Relaxed structures: LiAlO2

In LiAlO2, every Li atom was replaced by Na or Cu. Each began in the structure of LiAlO2, and the atoms and the lattice relaxed within its symmetry.

CuAlO2 (R-3m), unstable to distortion according to a learned potential, relaxed in PBE (VASP):
{"group": "R-3m", "cell": {"a": 2.834, "c": 16.553}, "sites": [["Al", "3b", 0, 0, 0.5], ["Cu", "3a", 0, 0, 0], ["O", "6c", 0, 0, 0.2272]]}
